Relaxed structures: MgCdZn4O6

In MgCdZn4O6, one Zn atom in 8 (site 2 of 2) was replaced by Mn, Cu or Ga. All runs used one cell of 24 atoms, in which the atoms and the lattice relaxed.

Mn substituting for Zn (site 2 of 2) in MgCdZn4O6 (Pmm2), 1 in 8, spin-polarized, relaxed in PBEsol (VASP):
24
Lattice="-3.2834 -0.0014 -4.5971 3.2834 -0.0014 -4.5971 0 -9.9797 -0.0029" pbc="T T T"
Zn 0 -1.589 -9.186
Mg -1.642 -0.006 -6.882
Mg 1.642 -0.024 -6.877
O -0.011 -6.842 -5.798
O -0.002 -3.136 -5.805
O 0 -0.004 -5.783
Cd -0.001 -4.982 -4.65
Zn 0.003 -8.406 -4.596
Zn 3.28 -8.406 -4.596
Zn 0 -1.588 -4.589
O -1.642 -8.415 -3.474
O 1.642 -8.376 -3.469
O -1.642 -1.604 -3.473
O 1.642 -1.606 -3.468
O -1.642 -4.957 -3.182
O 1.642 -4.991 -3.195
Mn -1.642 -6.757 -2.35
Zn 1.642 -6.756 -2.324
Zn -1.642 -3.198 -2.309
Zn 1.642 -3.223 -2.317
O 0.011 -6.841 -1.201
O 0.002 -3.135 -1.208
O 0 -0.003 -1.186
Cd 0.001 -4.98 -0.053

Cu substituting for Zn (site 2 of 2) in MgCdZn4O6 (Pmm2), 1 in 8, spin-polarized, relaxed in PBEsol (VASP):
24
Lattice="-3.3004 -0.0105 -4.5063 3.3004 -0.0105 -4.5063 0 -10.0216 -0.0225" pbc="T T T"
Zn 0.012 -1.618 -8.993
Mg -1.65 -10.032 -6.778
Zn 1.65 -3.236 -6.741
Mg 1.65 -0.019 -6.715
O -0.015 -6.882 -5.753
O -0.012 -10.033 -5.681
O -0.016 -3.171 -5.674
Cd -0.027 -5.052 -4.571
Zn -3.291 -8.426 -4.532
Zn -0.01 -8.426 -4.532
Zn -0.012 -1.607 -4.487
O -1.65 -8.437 -3.402
O 1.65 -8.415 -3.449
O -1.65 -1.614 -3.372
O 1.65 -1.614 -3.403
O 1.65 -5.005 -3.169
O -1.65 -4.995 -3.069
Cu -1.65 -6.795 -2.335
Zn 1.65 -6.785 -2.332
Zn 1.65 -3.245 -2.283
O 0.012 -10.022 -1.175
O 0.015 -6.872 -1.247
O 0.016 -3.161 -1.168
Cd 0.027 -5.041 -0.065

Ga substituting for Zn (site 2 of 2) in MgCdZn4O6 (Pmm2), 1 in 8, relaxed in PBEsol (VASP):
24
Lattice="-3.2698 0.0017 -4.6474 3.2698 0.0017 -4.6474 0 -9.9136 0.0037" pbc="T T T"
Zn -0.004 -1.582 -9.284
Mg -1.635 -0.011 -6.943
Mg 1.635 -0.021 -6.943
O 0.071 -6.816 -5.921
O -0.001 -3.101 -5.887
O -0.001 -9.896 -5.83
Cd -0.003 -4.928 -4.702
Zn 0.027 -8.345 -4.631
Zn 3.242 -8.345 -4.631
Zn 0.004 -1.584 -4.636
O 1.635 -8.321 -3.479
O -1.635 -8.241 -3.459
O -1.635 -1.59 -3.505
O 1.635 -1.578 -3.508
O -1.635 -5.056 -3.186
O 1.635 -4.958 -3.243
Zn 1.635 -6.689 -2.358
Zn 1.635 -3.199 -2.353
Ga -1.635 -6.711 -2.325
Zn -1.635 -3.207 -2.332
O -0.071 -6.818 -1.273
O 0.001 -9.898 -1.183
O 0.001 -3.103 -1.24
Cd 0.003 -4.93 -0.054
